Crystal record: TaW2SnS8 (Cm)

The starting structure is that of WS2 (R3m), with 1/4 of the W replaced by Sn and 1/4 of the W replaced by Ta in one ordered arrangement.

We optimised the atoms and lattice with plane-wave r2SCAN+D3(BJ) in our DFT code, keeping the symmetry. We then ran the hybrid HSE06+D3(BJ) (our DFT code) on the result. For comparison we relaxed it with rVV10 (our DFT code).

Computing times, on virtual CPUs of a shared AMD EPYC server
Method | k-points | One run
r2SCAN+D3(BJ) (our DFT code) | 10×10×3 | 3.4 min on 1 CPU
r2SCAN+D3(BJ) (VASP) | 10×10×3 | not given
rVV10 (our DFT code) | 10×10×3 | 1.7 min on 1 CPU
mBEEF (VASP) | 10×10×3 | not given
r2SCAN+SOC (our DFT code) | 10×10×3 | 4.7 min on 4 CPUs
HSE06+D3(BJ) (our DFT code) | 10×10×3 | 5 min on 12 CPUs
One run is the wall time to compute the 12-atom cell from scratch, at fixed geometry with those k-points, plus any analysis of its bands, orbitals and charges, which differs between methods.

The formation energy's elemental references include the S8 molecule. HSE06+D3(BJ) tends to make a metal's bands too wide and its moments too large, so a GGA is often nearer to measurement. The density of states is a broadened average over interpolated bands, and can be 20% or more from the value at the Fermi level itself.

The crystal is monoclinic (Cm). Its primitive cell in extended XYZ format, in Å:
12
Lattice="0 -3.295 0 -6.1898 1.6475 0.1144 1.6424 0 -11.5206" pbc="T T T"
S -4.396 -1.648 -1.543
S -1.266 0 -2.065
S -4.009 0 -4.219
S -0.901 -1.648 -4.777
S -3.495 -1.648 -7.492
S -0.392 0 -8.068
S -3.091 0 -10.352
S 0.002 -1.648 -10.883
Sn 0.813 0 -5.746
Ta -4.885 0 -8.734
W 0.374 -1.648 -2.688
W -6.165 -1.648 0.07

Property | Method and value
Formation energy (eV/atom) | r2SCAN+D3(BJ) gives −0.813, rVV10 gives −0.728
Volume per atom (Å³) | r2SCAN+D3(BJ) gives 19.53, rVV10 gives 20.33
Density of states within 0.4 eV of E_F (states/eV per atom) | r2SCAN+D3(BJ) gives 0.26, HSE06+D3(BJ) gives 0.19, rVV10 gives 0.32

It has no band gap in r2SCAN+D3(BJ), and the states at the Fermi level are mainly W d, S p and Ta d. It has none in HSE06+D3(BJ) either.